Relaxed structures: BaSrTi2O6

A uniaxial stress strained BaSrTi2O6 along [110]. Positive strain is tensile. The atoms and the rest of the lattice relaxed, so that the only stress is the imposed one.

BaSrTi2O6 (Fm-3m), unstable to distortion according to a learned potential, relaxed in r2SCAN (VASP):
{"group": "Fm-3m", "cell": {"a": 7.915}, "sites": [["Ba", "4b", 0, 0, 0.5], ["O", "24d", 0, 0.25, 0.25], ["Sr", "4a", 0, 0, 0], ["Ti", "8c", 0.25, 0.25, 0.25]]}

BaSrTi2O6 (Fm-3m), -1% uniaxial strain along [110], relaxed in r2SCAN (VASP):
{"group": "Immm", "cell": {"a": 5.541, "b": 5.607, "c": 7.936}, "sites": [["Ba", "2c", 0, 0, 0.5], ["O", "2b", 0, 0.5, 0.5], ["O", "2d", 0, 0.5, 0], ["O", "8k", 0.25, 0.25, 0.25], ["Sr", "2a", 0, 0, 0], ["Ti", "4j", 0, 0.5, 0.25]]}

BaSrTi2O6 (Fm-3m), -1% uniaxial strain along [110], relaxed in PBE (Quantum ESPRESSO):
{"group": "Immm", "cell": {"a": 5.579, "b": 5.646, "c": 7.993}, "sites": [["Ba", "2c", 0, 0, 0.5], ["O", "2b", 0, 0.5, 0.5], ["O", "2d", 0, 0.5, 0], ["O", "8k", 0.25, 0.25, 0.25], ["Sr", "2a", 0, 0, 0], ["Ti", "4j", 0, 0.5, 0.25]]}

BaSrTi2O6 (Fm-3m), -0.5% uniaxial strain along [110], relaxed in r2SCAN (VASP):
{"group": "Immm", "cell": {"a": 5.569, "b": 5.602, "c": 7.925}, "sites": [["Ba", "2c", 0, 0, 0.5], ["O", "2b", 0, 0.5, 0.5], ["O", "2d", 0, 0.5, 0], ["O", "8k", 0.25, 0.25, 0.25], ["Sr", "2a", 0, 0, 0], ["Ti", "4j", 0, 0.5, 0.25]]}

BaSrTi2O6 (Fm-3m), -0.5% uniaxial strain along [110], relaxed in PBE (Quantum ESPRESSO):
{"group": "Immm", "cell": {"a": 5.607, "b": 5.641, "c": 7.982}, "sites": [["Ba", "2c", 0, 0, 0.5], ["O", "2b", 0, 0.5, 0.5], ["O", "2d", 0, 0.5, 0], ["O", "8k", 0.25, 0.25, 0.25], ["Sr", "2a", 0, 0, 0], ["Ti", "4j", 0, 0.5, 0.25]]}

BaSrTi2O6 (Fm-3m), +0.5% uniaxial strain along [110], relaxed in r2SCAN (VASP):
{"group": "Immm", "cell": {"a": 5.591, "b": 5.625, "c": 7.904}, "sites": [["Ba", "2c", 0, 0, 0.5], ["O", "2b", 0, 0.5, 0.5], ["O", "2d", 0, 0.5, 0], ["O", "8k", 0.25, 0.25, 0.25], ["Sr", "2a", 0, 0, 0], ["Ti", "4j", 0, 0.5, 0.25]]}

BaSrTi2O6 (Fm-3m), +0.5% uniaxial strain along [110], relaxed in PBE (Quantum ESPRESSO):
{"group": "Immm", "cell": {"a": 5.631, "b": 5.664, "c": 7.959}, "sites": [["Ba", "2c", 0, 0, 0.5], ["O", "2b", 0, 0.5, 0.5], ["O", "2d", 0, 0.5, 0], ["O", "8k", 0.25, 0.25, 0.25], ["Sr", "2a", 0, 0, 0], ["Ti", "4j", 0, 0.5, 0.25]]}

BaSrTi2O6 (Fm-3m), +1% uniaxial strain along [110], relaxed in r2SCAN (VASP):
{"group": "Immm", "cell": {"a": 5.587, "b": 5.653, "c": 7.894}, "sites": [["Ba", "2c", 0, 0, 0.5], ["O", "2b", 0, 0.5, 0.5], ["O", "2d", 0, 0.5, 0], ["O", "8k", 0.25, 0.25, 0.25], ["Sr", "2a", 0, 0, 0], ["Ti", "4j", 0, 0.5, 0.25]]}

BaSrTi2O6 (Fm-3m), +1% uniaxial strain along [110], relaxed in PBE (Quantum ESPRESSO):
{"group": "Immm", "cell": {"a": 5.626, "b": 5.692, "c": 7.948}, "sites": [["Ba", "2c", 0, 0, 0.5], ["O", "2b", 0, 0.5, 0.5], ["O", "2d", 0, 0.5, 0], ["O", "8k", 0.25, 0.25, 0.25], ["Sr", "2a", 0, 0, 0], ["Ti", "4j", 0, 0.5, 0.25]]}

BaSrTi2O6 (Fm-3m), +1% uniaxial strain along [110], other dimensions held, relaxed in r2SCAN (VASP):
{"group": "Immm", "cell": {"a": 5.597, "b": 5.653, "c": 7.915}, "sites": [["Ba", "2c", 0, 0, 0.5], ["O", "2b", 0, 0.5, 0.5], ["O", "2d", 0, 0.5, 0], ["O", "8k", 0.25, 0.25, 0.25], ["Sr", "2a", 0, 0, 0], ["Ti", "4j", 0, 0.5, 0.25]]}

BaSrTi2O6 (Fm-3m), +1% uniaxial strain along [110], other dimensions held, relaxed in PBE (Quantum ESPRESSO):
{"group": "Immm", "cell": {"a": 5.635, "b": 5.692, "c": 7.97}, "sites": [["Ba", "2c", 0, 0, 0.5], ["O", "2b", 0, 0.5, 0.5], ["O", "2d", 0, 0.5, 0], ["O", "8k", 0.25, 0.25, 0.25], ["Sr", "2a", 0, 0, 0], ["Ti", "4j", 0, 0.5, 0.25]]}
